Relaxed structures: MoNiSi

The amount of Ga in MoNiSi was varied, by putting it in place of one Si atom in cells of 24 and 12 atoms. In each cell the atoms and the lattice relaxed.

Ga substituting for Si in MoNiSi (F-43m), 12.5% Ga, spin-polarized, relaxed in PBEsol (VASP):
{"group": "F-43m", "cell": {"a": 11.098}, "sites": [["Ga", "4d", 0.25, 0.25, 0.75], ["Mo", "4a", 0, 0, 0], ["Mo", "4b", 0, 0, 0.5], ["Mo", "24g", 0.0004, 0.25, 0.25], ["Ni", "16e", 0.122, 0.122, 0.622], ["Ni", "16e", 0.1246, 0.1246, 0.1246], ["Si", "4c", 0.25, 0.25, 0.25], ["Si", "24f", 0, 0, 0.2494]]}

Ga substituting for Si in MoNiSi (F-43m), 25% Ga, spin-polarized, relaxed in PBEsol (VASP):
{"group": "P-43m", "cell": {"a": 5.558}, "sites": [["Ga", "1b", 0.5, 0.5, 0.5], ["Mo", "1a", 0, 0, 0], ["Mo", "3c", 0, 0.5, 0.5], ["Ni", "4e", 0.2435, 0.2435, 0.7565], ["Si", "3d", 0, 0, 0.5]]}
